Computed properties of VNi3Se4 (P-42m)

VNi3Se4 was built from VNi3Se4 (P-43m) by rearranging the V and Ni atoms into a pattern of space group P-42m.

How was it computed?
We optimised the atoms and lattice with plane-wave r2SCAN in our DFT code, keeping the symmetry. For comparison we relaxed it with the hybrid HSE06 (our DFT code), PBEsol (our DFT code) and the machine-learned potential PET-OMat-S.

Computing times, on virtual CPUs of a shared AMD EPYC server
Method | k-points | One run
r2SCAN (our DFT code) | 7×7×7 | 78 s on 1 CPU
r2SCAN (VASP) | 7×7×7 | not given
PBEsol (our DFT code) | 7×7×7 | 51 s on 1 CPU
MS0 (VASP) | 7×7×7 | not given
r2SCAN (our DFT code, second run) | 7×7×7 | 64 s on 1 CPU
HSE06 (our DFT code) | 6×6×6 | 2.6 min on 8 CPUs
HSEsol (our DFT code) | 6×6×6 | 2.7 min on 6 CPUs
PET-OMat-S | n/a | under 1 s on 1 CPU
PBEsol+DMFT (w2dynamics) | 6×6×6 | not given
One run is the wall time to compute the 8-atom cell from scratch, at fixed geometry with those k-points, plus any analysis of its bands, orbitals and charges, which differs between methods. DMFT's k-points and times are for primitive cells, which can have fewer atoms, and one run covers its bands and all the iterations of its loop.

The properties listed below are for a state with no moment on Ni. HSE06 tends to make a metal's bands too wide and its moments too large, so a GGA is often nearer to measurement. The density of states is a broadened average over interpolated bands, and can be 20% or more from the value at the Fermi level itself. The k-mesh alone can make changes of about 3% in the density of states, so its trend here is hardly resolved.

What does the calculation predict?
Formation energy (eV/atom): r2SCAN gives −0.412, HSE06 gives −0.350, PBEsol gives −0.357, PET-OMat-S gives −0.353
Volume per atom (Å³): r2SCAN gives 19.16, HSE06 gives 18.88, PBEsol gives 18.24, PET-OMat-S gives 19.51
Bulk modulus (GPa): PET-OMat-S gives 41
Density of states at E_F (states/eV per atom): r2SCAN gives 1.02, HSE06 gives 0.72, PBEsol gives 1.02
Highest phonon at Γ (cm⁻¹): PBEsol gives 337, PET-OMat-S gives 324

It has no band gap in r2SCAN. It has none in HSE06 or HSEsol either. Dynamical mean-field theory (PBEsol+DMFT in w2dynamics; U = 8.5 eV and J = 0.93 eV on Ni d; U = 4.9 eV and J = 0.64 eV on V d; a static U of 3 eV on Se p) describes the paramagnet at 600 K. Such results depend on U and J, and some true Mott insulators stay metals. The paramagnet is a Fermi liquid. It has a mass enhancement of 1.6 and no large unscreened d moment.

What is known of its stability?
At 0 K, HSE06 finds it unstable, with imaginary vibration at the zone centre (down to 190i cm⁻¹).

Where are the atoms?
The crystal is tetragonal, P-42m (No. 111), with a = 5.311 Å, c = 5.434 Å. Its sites are Ni 1b (1/2, 1/2, 1/2), 2f (0, 1/2, 1/2); V 1d (1/2, 1/2, 0); Se 4n (0.243, 0.243, 0.245).